Trigonal La3As2P from first principles

La3As2P was modelled from Y3As2Bi (P-3m1) by replacing Y by La, then replacing Bi by P.

How was it computed?
Structure relaxed by r2SCAN in a DFT program. Relaxed separately: the hybrid HSE06, PBEsol and the machine-learned potential MACE-MPA-0.

Computing times, on virtual CPUs of a shared Intel Xeon server
Method | k-points | One run
r2SCAN | 9×9×3 | 46 s on 1 CPU
PBEsol | 9×9×3 | 37 s on 1 CPU
HSE06 | 7×7×3 | 7.4 min on 2 CPUs
HSEsol | 7×7×3 | 8.1 min on 2 CPUs
MACE-MPA-0 | n/a | under 1 s on 1 CPU
One run is the wall time to compute the 6-atom cell from scratch, at fixed geometry with those k-points, plus any analysis of its bands, orbitals and charges, which differs between methods.

The formation energy's elemental references include orthorhombic P. The density of states is a broadened average over interpolated bands, and can be 20% or more from the value at the Fermi level itself.

Where are the atoms?
The crystal is trigonal (P-3m1). Its primitive cell in POSCAR format:
La3As2P
1.0
-2.1769 -3.7706 0
4.3539 0 0
0 0 10.666
As La P
2 3 1
Direct
0.3333 0.6667 0.8313
0.6667 0.3333 0.1687
0 0 0
0.3333 0.6667 0.3379
0.6667 0.3333 0.6621
0 0 0.5

What does the calculation predict?
Property | r2SCAN | HSE06 | PBEsol | MACE-MPA-0
Band gap (eV) | 0.07 | 0.02 | 0.00 | n/a
Formation energy (eV/atom) | −1.839 | −1.809 | −1.543 | −1.577
Volume per atom (Å³) | 29.18 | 28.89 | 27.91 | 29.08
Bulk modulus (GPa) | n/a | 72 | 73 | 64
Density of states at E_F (states/eV per atom) | n/a | n/a | 0.12 | n/a
Shear modulus (GPa) | n/a | 47 | 43 | 44
Debye temperature from elasticity (K) | n/a | 307 | 294 | 297
Highest phonon at Γ (cm⁻¹) | 252 | 254 | 245 | 232

What is known of its stability?
At 0 K, r2SCAN finds no imaginary vibration at the zone centre.